Relaxed structures: TiW3N4

One point defect at a time was put into TiW3N4: N vacancy (next to 2 Ti and 4 W); W vacancy (site 1 of 2); N interstitial. The perfect cell has 32 atoms. Its lattice was held, and the atoms relaxed.

TiW3N4 (Imm2), relaxed in r2SCAN:
{"group": "Imm2", "cell": {"a": 2.859, "b": 11.292, "c": 4.951}, "sites": [["N", "4d", 0, 0.1263, 0.6661], ["N", "4d", 0, 0.3757, 0.6677], ["Ti", "2b", 0, 0.5, 0.9992], ["W", "2a", 0, 0, 0.0007], ["W", "4d", 0, 0.2518, 0.9996]]}

TiW3N4 (Imm2), relaxed in PBEsol:
{"group": "Imm2", "cell": {"a": 2.846, "b": 11.236, "c": 4.929}, "sites": [["N", "4d", 0, 0.1258, 0.6659], ["N", "4d", 0, 0.3759, 0.668], ["Ti", "2b", 0, 0.5, 0.9995], ["W", "2a", 0, 0, 0.0001], ["W", "4d", 0, 0.2518, 0.9996]]}

A neutral N vacancy (next to 2 Ti and 4 W) in TiW3N4 (Imm2), 32-atom cell, relaxed in r2SCAN:
31
Lattice="-2.8589 0 -4.9507 -2.8589 0 4.9507 2.8589 11.2922 0" pbc="T T T"
N -2.859 1.44 -3.31
N 0 9.843 -3.312
W -1.426 2.797 -2.487
W -1.424 5.651 -2.464
W -1.423 8.481 -2.459
N -4.297 1.433 -0.841
N -1.42 1.433 -0.841
N -1.431 4.216 -0.825
N -1.441 7.054 -0.788
N -1.425 9.887 -0.838
N 1.425 9.887 -0.838
W 0 11.289 -0.05
W -2.859 2.835 0.004
W 0 2.851 -0.002
Ti -2.859 5.65 0.01
Ti 0 5.659 0.017
W -2.859 8.44 0.005
W 0 8.499 0.056
N -2.859 1.42 1.635
N -2.859 4.245 1.649
N 0 4.245 1.648
N -2.859 7.022 1.635
N 0 7.086 1.672
W -1.433 2.797 2.464
W -1.435 5.651 2.487
W -1.436 8.481 2.492
Ti -1.432 11.268 2.454
Ti 1.432 11.268 2.454
N -1.428 4.216 4.125
N -1.418 7.054 4.163
W 0 11.289 4.935

A neutral N vacancy (next to 2 Ti and 4 W) in TiW3N4 (Imm2), 32-atom cell, relaxed in PBEsol:
31
Lattice="-2.846 0 -4.9286 -2.846 0 4.9286 2.846 11.2362 0" pbc="T T T"
N -2.846 1.424 -3.291
N 0 9.803 -3.294
W -1.42 2.782 -2.472
W -1.418 5.623 -2.453
W -1.419 8.441 -2.451
N -4.276 1.417 -0.835
N -1.417 1.417 -0.835
N -1.424 4.201 -0.821
N -1.433 7.018 -0.791
N -1.42 9.841 -0.835
N 1.42 9.841 -0.835
W -2.846 2.823 0.005
W 0 2.837 -0.002
Ti -2.846 5.619 0.006
Ti 0 5.628 0.013
W -2.846 8.397 0.005
W 0 8.446 0.04
W 0 11.234 -0.042
N -2.846 1.397 1.631
N -2.846 4.225 1.64
N 0 4.226 1.64
N -2.846 6.991 1.627
N 0 7.054 1.658
Ti -1.427 11.223 2.449
Ti 1.427 11.223 2.449
W -1.426 2.782 2.456
W -1.428 5.623 2.476
W -1.428 8.441 2.478
N -1.422 4.201 4.107
N -1.413 7.018 4.137
W 0 11.233 4.919

A neutral W vacancy (site 1 of 2) in TiW3N4 (Imm2), 32-atom cell, relaxed in r2SCAN:
31
Lattice="-2.8589 0 -4.9507 -2.8589 0 4.9507 2.8589 11.2922 0" pbc="T T T"
N -2.859 1.458 -3.298
N 0 9.823 -3.292
W -1.423 2.808 -2.472
W -1.456 5.656 -2.459
W -1.426 8.483 -2.476
N -1.473 7.021 -0.864
N -4.286 1.401 -0.831
N -1.432 1.401 -0.831
N -1.43 4.205 -0.823
N -1.459 9.93 -0.826
N 1.459 9.93 -0.826
W -2.859 2.824 -0.003
W 0 2.853 -0.003
Ti -2.859 5.671 -0.019
Ti 0 5.794 0.002
W -2.859 8.45 0.003
W 0 11.192 0.009
N -2.859 4.224 1.638
N 0 4.25 1.633
N -2.859 7.092 1.643
N -2.859 1.43 1.656
N 0 7.011 1.681
N 0 9.913 1.694
W -1.436 2.808 2.479
W -1.403 5.656 2.492
W -1.433 8.483 2.475
Ti -1.407 11.266 2.493
Ti 1.407 11.266 2.493
N -1.429 4.205 4.127
N -1.386 7.021 4.087
W 0 11.289 4.916

A neutral W vacancy (site 1 of 2) in TiW3N4 (Imm2), 32-atom cell, relaxed in PBEsol:
31
Lattice="-2.846 0 -4.9286 -2.846 0 4.9286 2.846 11.2362 0" pbc="T T T"
N -2.846 1.442 -3.283
N 0 9.776 -3.278
W -1.417 2.793 -2.46
W -1.424 8.442 -2.462
W -1.449 5.628 -2.446
N -1.464 6.99 -0.857
N -4.267 1.39 -0.827
N -1.425 1.39 -0.827
N -1.423 4.193 -0.819
N -1.449 9.875 -0.823
N 1.449 9.875 -0.823
W -2.846 2.811 -0.003
W 0 2.841 -0.002
Ti -2.846 5.639 -0.021
Ti 0 5.752 0
W -2.846 8.407 -0.002
W 0 11.137 0.011
N -2.846 1.415 1.649
N -2.846 4.207 1.631
N 0 4.235 1.625
N -2.846 7.058 1.635
N 0 6.984 1.669
N 0 9.86 1.683
W -1.429 2.793 2.469
W -1.397 5.628 2.482
W -1.422 8.442 2.467
Ti -1.402 11.214 2.479
Ti 1.402 11.214 2.479
N -1.423 4.193 4.11
N -1.382 6.99 4.071
W 0 11.233 4.897

A neutral N interstitial in TiW3N4 (Imm2), 32-atom cell, relaxed in r2SCAN:
{"group": "Fmm2", "cell": {"a": 5.718, "b": 22.584, "c": 9.901}, "sites": [["N", "4a", 0, 0, 0.6774], ["N", "8c", 0, 0.0664, 0.3433], ["N", "8c", 0, 0.0698, 0.8529], ["N", "8c", 0, 0.1883, 0.3437], ["N", "8c", 0, 0.1902, 0.8432], ["N", "16e", 0.2345, 0.0693, 0.0897], ["N", "16e", 0.2496, 0.1892, 0.5929], ["Ti", "8c", 0, 0.2495, 0.5095], ["Ti", "8d", 0.2331, 0, 0.2663], ["W", "4a", 0, 0, 0.0141], ["W", "4a", 0, 0, 0.4968], ["W", "8b", 0.25, 0.25, 0.2593], ["W", "8c", 0, 0.127, 0.5117], ["W", "8c", 0, 0.1291, 0.0098], ["W", "16e", 0.2482, 0.1257, 0.7588]]}

A neutral N interstitial in TiW3N4 (Imm2), 32-atom cell, relaxed in PBEsol:
{"group": "Fmm2", "cell": {"a": 5.692, "b": 22.472, "c": 9.857}, "sites": [["N", "4a", 0, 0, 0.6785], ["N", "8c", 0, 0.0663, 0.3433], ["N", "8c", 0, 0.0692, 0.8528], ["N", "8c", 0, 0.1884, 0.3438], ["N", "8c", 0, 0.1903, 0.8432], ["N", "16e", 0.2348, 0.0687, 0.0897], ["N", "16e", 0.2493, 0.1893, 0.5929], ["Ti", "8c", 0, 0.2496, 0.5096], ["Ti", "8d", 0.2318, 0, 0.2663], ["W", "4a", 0, 0, 0.0124], ["W", "4a", 0, 0, 0.4972], ["W", "8b", 0.25, 0.25, 0.2592], ["W", "8c", 0, 0.127, 0.5116], ["W", "8c", 0, 0.129, 0.0099], ["W", "16e", 0.2483, 0.1255, 0.7589]]}
